Relaxed structures: Sb3GaSe6

In Sb3GaSe6, one Se atom in 24 (site 1 of 4) was replaced by As or I. All runs used one cell of 40 atoms, in which the atoms and the lattice relaxed.

Sb3GaSe6 (Cmc21), relaxed in rVV10:
{"group": "Cmc2_1", "cell": {"a": 11.363, "b": 14.071, "c": 7.028}, "sites": [["Ga", "4a", 0, 0.2005, 0.4755], ["Sb", "4a", 0, 0.4038, 0.8244], ["Sb", "8b", 0.187, 0.093, 0.9678], ["Se", "4a", 0, 0.0415, 0.62], ["Se", "4a", 0, 0.2199, 0.1345], ["Se", "8b", 0.1629, 0.4612, 0.1501], ["Se", "8b", 0.1675, 0.271, 0.6551]]}

As substituting for Se (site 1 of 4) in Sb3GaSe6 (Cmc21), 1 in 24, relaxed in rVV10:
40
Lattice="-11.6601 0 0 -5.8301 -7.1291 6.7635 5.8301 7.2435 6.8811" pbc="T T T"
Se -11.66 -0.681 0.934
Se -7.706 -0.522 1.052
Se -3.955 -0.522 1.052
Sb -5.83 1.325 2.295
Sb -9.649 -1.195 3.079
Sb -2.011 -1.195 3.079
Ga 0 2.947 3.395
Se -11.66 -3.091 4.222
Se 0 0.599 4.247
Se -5.83 4.108 4.265
Se -7.688 0.494 4.425
Se -3.973 0.494 4.425
Se -7.796 -3.274 4.507
Se -3.864 -3.274 4.507
Se -1.974 3.881 4.551
Se 1.974 3.881 4.551
Sb -15.037 -5.539 6.218
Sb -8.283 -5.539 6.218
Sb 0 5.47 6.198
Sb -5.83 -1.769 6.262
Sb -9.294 1.709 6.272
Sb -2.366 1.709 6.272
Ga -11.66 -2.84 6.629
Ga -5.83 4.372 6.687
Se -5.83 -4.122 7.722
Se -11.66 -0.62 7.74
Se -13.595 -3.852 7.792
Se -9.725 -3.852 7.792
Se 0 3.156 7.769
Se -7.771 3.349 7.833
Se -3.889 3.349 7.833
Se -7.72 -0.46 7.879
Se -3.94 -0.46 7.879
Sb -5.83 1.348 9.057
Sb -9.773 -1.01 9.938
Sb -1.887 -1.01 9.938
Ga 0 2.964 10.215
Se -7.661 0.554 11.225
Se -3.999 0.554 11.225
As 0 0.65 11.159

I substituting for Se (site 1 of 4) in Sb3GaSe6 (Cmc21), 1 in 24, relaxed in rVV10:
40
Lattice="-11.5139 0 0 -5.7569 -7.18 7.0015 5.7569 7.1132 6.9351" pbc="T T T"
Se -11.514 -0.654 0.776
Se -7.584 -0.562 1.13
Se -3.929 -0.562 1.13
Sb -5.757 1.466 2.36
Sb -9.324 -1.272 3.318
Sb -2.19 -1.272 3.318
Ga 0 2.787 3.256
Se -11.514 -3.137 4.39
Se 0 0.615 4.387
Se -5.757 3.976 4.354
Se -7.706 -3.198 4.528
Se -3.808 -3.198 4.528
Se -1.893 3.823 4.518
Se 1.893 3.823 4.518
Se -7.627 0.594 4.588
Se -3.887 0.594 4.588
Sb -5.757 -1.353 5.762
Ga -11.514 -2.906 6.796
Sb -9.341 1.216 6.826
Sb -2.173 1.216 6.826
Ga -5.757 4.162 6.77
Sb -15.072 -5.995 6.884
Sb -7.956 -5.995 6.884
Se 0 3.169 7.726
Se -11.514 -0.67 7.8
Se -5.757 -4.125 7.875
Se -7.556 -0.605 8.041
Se -3.958 -0.605 8.041
Se -13.43 -3.917 8.067
Se -9.597 -3.917 8.067
Se -7.675 3.207 8.055
Se -3.839 3.207 8.055
Sb -5.757 1.463 9.35
Sb -9.195 -1.638 10.11
Sb -2.319 -1.638 10.11
Ga 0 3.269 10.102
I 0 0.725 11.145
Se -7.667 0.437 11.512
Se -3.847 0.437 11.512
Sb -5.757 -1.362 12.652
